Relaxed structures: CsPbBr3

One point defect at a time was put into CsPbBr3: Cs vacancy; Pb vacancy; Br-on-Pb antisite. The perfect cell has 30 atoms. Its lattice was held, and the atoms relaxed.

A neutral Cs vacancy in CsPbBr3 (I4/mcm), 30-atom cell, relaxed in PBE (VASP):
{"group": "I-42m", "cell": {"a": 8.325, "c": 36.447}, "sites": [["Br", "4c", 0, 0.5, 0], ["Br", "8h", 0, 0.5, 0.167], ["Br", "8i", 0.1911, 0.1911, 0.2498], ["Br", "8i", 0.204, 0.204, 0.5844], ["Br", "8i", 0.2139, 0.2139, 0.9125], ["Cs", "2b", 0, 0, 0.5], ["Cs", "4e", 0, 0, 0.164], ["Cs", "4e", 0, 0, 0.3359], ["Pb", "4d", 0, 0.5, 0.25], ["Pb", "8h", 0, 0.5, 0.0814]]}

A neutral Pb vacancy in CsPbBr3 (I4/mcm), 30-atom cell, relaxed in PBE (VASP):
{"group": "I4/m", "cell": {"a": 8.325, "c": 36.447}, "sites": [["Br", "4e", 0, 0, 0.0857], ["Br", "4e", 0, 0, 0.2534], ["Br", "4e", 0, 0, 0.4201], ["Br", "8h", 0.2341, 0.7568, 0.5], ["Br", "16i", 0.1865, 0.3113, 0.3351], ["Cs", "4d", 0, 0.5, 0.25], ["Cs", "8g", 0, 0.5, 0.0752], ["Pb", "2b", 0, 0, 0.5], ["Pb", "4e", 0, 0, 0.1623], ["Pb", "4e", 0, 0, 0.333]]}

A neutral Br-on-Pb antisite in CsPbBr3 (I4/mcm), 30-atom cell, relaxed in PBE (VASP):
30
Lattice="0 8.3249 0 8.3249 0 0 4.1624 4.1624 -18.2233" pbc="T T T"
Br 10.294 6.266 -18.19
Br 6.174 6.285 -18.033
Cs 3.994 8.351 -15.474
Cs 8.082 4.133 -15.367
Br 8.445 8.586 -15.195
Br 4.033 3.759 -14.877
Br 5.731 6.667 -12.468
Br 9.901 5.8 -12.243
Pb 8.242 8.289 -12.156
Pb 4.088 4.112 -12.136
Br 6.593 10.796 -11.969
Br 10.68 10.026 -11.695
Br 8.047 7.954 -9.239
Cs 8.297 4.224 -9.14
Cs 4.281 8.315 -9.064
Br 4.535 4.532 -8.984
Br 1.926 2.377 -6.66
Br 5.979 1.698 -6.158
Pb 4.289 4.181 -6.073
Br 2.598 6.628 -6.086
Pb 8.466 8.364 -6.091
Br 6.772 5.839 -5.704
Br 8.702 8.752 -3.36
Br 3.931 3.929 -3.035
Cs 4.161 8.356 -2.829
Cs 8.36 4.116 -2.669
Br 6.155 6.229 -0.187
Br 8.24 0.009 -0.016
Pb 4.086 4.173 -0.003
Br 2.034 6.239 -0.044
